Relaxed structures: Ag2Cr3TaS8

One point defect at a time was put into Ag2Cr3TaS8: S vacancy (next to 1 Ag and 3 Cr); Cr vacancy; Cr-on-Ag antisite. The perfect cell has 28 atoms. Its lattice was held, and the atoms relaxed.

Ag2Cr3TaS8 (R-3m), spin-polarized, relaxed in r2SCAN:
{"group": "R-3m", "cell": {"a": 7.308, "c": 17.525}, "sites": [["Ag", "6c", 0, 0, 0.3725], ["Cr", "9d", 0, 0.5, 0.5], ["S", "6c", 0, 0, 0.2337], ["S", "18h", 0.0312, 0.5156, 0.7546], ["Ta", "3a", 0, 0, 0]]}

A neutral S vacancy (next to 1 Ag and 3 Cr) in Ag2Cr3TaS8 (R-3m), 28-atom cell, spin-polarized, relaxed in r2SCAN:
27
Lattice="-7.3079 0 0 3.6539 -6.3288 0 -3.6539 -2.1096 11.6833" pbc="T T T"
Ta -3.654 -6.329 0.197
Ag -3.654 -2.11 0.715
S -3.654 -4.41 1.671
S -5.646 -0.959 1.671
S -1.661 -0.959 1.671
S 0 -4.219 1.778
Cr -1.768 -5.24 3.001
Cr 1.768 -5.24 3.001
Cr 0 -2.178 3.001
S 0 -6.08 4.387
S -5.696 -3.289 4.387
S -1.611 -3.289 4.387
Ag -3.654 -6.329 4.823
Ag -3.654 -2.11 5.132
Ta -7.308 -4.219 6.181
S -5.546 -5.237 7.378
S -1.762 -5.237 7.378
S -7.308 -2.184 7.378
S -3.654 -2.11 7.603
Cr -7.308 -6.339 8.786
Cr -9.144 -3.159 8.786
Cr -5.472 -3.159 8.786
S -7.308 -4.219 9.965
S -5.683 -7.5 10.193
S -1.625 -7.5 10.193
S -3.654 -3.986 10.193
Ag -3.654 -6.329 10.985

A neutral S vacancy (next to 1 Ag and 3 Cr) in Ag2Cr3TaS8 (R-3m), 28-atom cell, spin-polarized, relaxed in PBEsol:
27
Lattice="-7.2287 0 0 3.6144 -6.2603 0 -3.6144 -2.0868 11.391" pbc="T T T"
Ta -3.614 -6.26 0.286
Ag -3.614 -2.087 0.693
S -3.614 -4.318 1.673
S 0 -4.174 1.721
S -5.547 -0.971 1.673
S -1.682 -0.971 1.673
Cr -1.754 -5.186 2.906
Cr 1.754 -5.186 2.906
Cr 0 -2.148 2.906
S 0 -6.004 4.268
S -5.643 -3.258 4.268
S -1.586 -3.258 4.268
Ag -3.614 -6.26 4.723
Ag -3.614 -2.087 4.952
Ta -7.229 -4.174 6.084
S -5.446 -5.203 7.215
S -1.783 -5.203 7.215
S -7.229 -2.115 7.215
S -3.614 -2.087 7.389
Cr 0 -6.267 8.544
Cr -5.416 -3.127 8.544
Cr -1.813 -3.127 8.544
S -7.229 -4.174 9.701
S -5.635 -7.427 9.921
S -1.593 -7.427 9.921
S -3.614 -3.927 9.921
Ag -3.614 -6.26 10.651

A neutral Cr vacancy in Ag2Cr3TaS8 (R-3m), 28-atom cell, spin-polarized, relaxed in r2SCAN:
{"group": "C2/m", "cell": {"a": 12.658, "b": 7.308, "c": 12.422, "beta": 109.86}, "sites": [["Ag", "4i", 0.0657, 0, 0.6905], ["Ag", "4i", 0.068, 0.5, 0.1922], ["Cr", "2d", 0, 0.5, 0.5], ["Cr", "4e", 0.25, 0.25, 0], ["Cr", "4f", 0.25, 0.25, 0.5], ["S", "4i", 0.1333, 0.5, 0.3999], ["S", "4i", 0.1402, 0.5, 0.8809], ["S", "4i", 0.1424, 0, 0.3817], ["S", "4i", 0.1515, 0, 0.8955], ["S", "8j", 0.131, 0.2784, 0.6183], ["S", "8j", 0.135, 0.2321, 0.1176], ["Ta", "4i", 0.2389, 0, 0.238]]}

A neutral Cr vacancy in Ag2Cr3TaS8 (R-3m), 28-atom cell, spin-polarized, relaxed in PBEsol:
{"group": "C2/m", "cell": {"a": 12.521, "b": 7.229, "c": 12.131, "beta": 110.12}, "sites": [["Ag", "4i", 0.0622, 0.5, 0.1862], ["Ag", "4i", 0.0718, 0, 0.6916], ["Cr", "2a", 0, 0, 0], ["Cr", "4e", 0.25, 0.25, 0], ["Cr", "4f", 0.25, 0.25, 0.5], ["S", "4i", 0.1335, 0, 0.9004], ["S", "4i", 0.1361, 0, 0.3856], ["S", "4i", 0.1448, 0.5, 0.8807], ["S", "4i", 0.1538, 0.5, 0.3943], ["S", "8j", 0.1308, 0.2222, 0.1175], ["S", "8j", 0.131, 0.2679, 0.6119], ["Ta", "4i", 0.2422, 0.5, 0.7305]]}

A neutral Cr-on-Ag antisite in Ag2Cr3TaS8 (R-3m), 28-atom cell, spin-polarized, relaxed in r2SCAN:
28
Lattice="-7.3079 0 0 3.6539 -6.3288 0 -3.6539 -2.1096 11.6833" pbc="T T T"
Ta -3.654 -6.329 0.026
Ag -3.654 -2.11 0.664
S -3.654 -4.413 1.564
S -5.649 -0.958 1.564
S -1.659 -0.958 1.564
S 0 -4.219 1.743
Cr -5.482 -5.273 2.93
Cr -1.826 -5.273 2.93
Cr -7.308 -2.111 2.93
S -3.654 -6.329 4.195
S 0 -6.14 4.291
S -5.644 -3.259 4.291
S -1.664 -3.259 4.291
Ag -3.654 -2.11 5.163
Ta 0 -4.219 5.78
Cr -3.654 -6.329 6.557
S -5.617 -5.195 7.341
S -1.691 -5.195 7.341
S -7.308 -2.267 7.341
S -3.654 -2.11 7.586
Cr 0 -6.34 8.758
Cr -5.471 -3.159 8.758
Cr -1.836 -3.159 8.758
S -7.308 -4.219 9.912
S -5.659 -7.486 10.153
S -1.649 -7.486 10.153
S -3.654 -4.014 10.153
Ag -3.654 -6.329 10.986

A neutral Cr-on-Ag antisite in Ag2Cr3TaS8 (R-3m), 28-atom cell, spin-polarized, relaxed in PBEsol:
28
Lattice="-7.2287 0 0 3.6144 -6.2603 0 -3.6144 -2.0868 11.391" pbc="T T T"
Ta -3.614 -6.26 0.339
Ag -3.614 -2.087 0.607
S -3.614 -4.281 1.641
S -5.514 -0.99 1.641
S -1.714 -0.99 1.641
S 0 -4.174 1.656
Cr -1.787 -5.205 2.875
Cr 1.787 -5.205 2.875
Cr 0 -2.11 2.875
S 0 -6.158 4.083
S -5.51 -3.181 4.083
S -1.719 -3.181 4.083
S -3.614 -6.26 4.156
Ag -3.614 -2.087 5.057
Ta 0 -4.174 5.349
Cr -3.614 -6.26 6.457
S -5.569 -5.132 7.108
S -1.66 -5.132 7.108
S -7.229 -2.257 7.108
S -3.614 -2.087 7.409
Cr 0 -6.29 8.544
Cr -5.396 -3.115 8.544
Cr -1.833 -3.115 8.544
S -7.229 -4.174 9.629
S -5.646 -7.433 9.927
S -1.583 -7.433 9.927
S -3.614 -3.915 9.927
Ag -3.614 -6.26 10.582
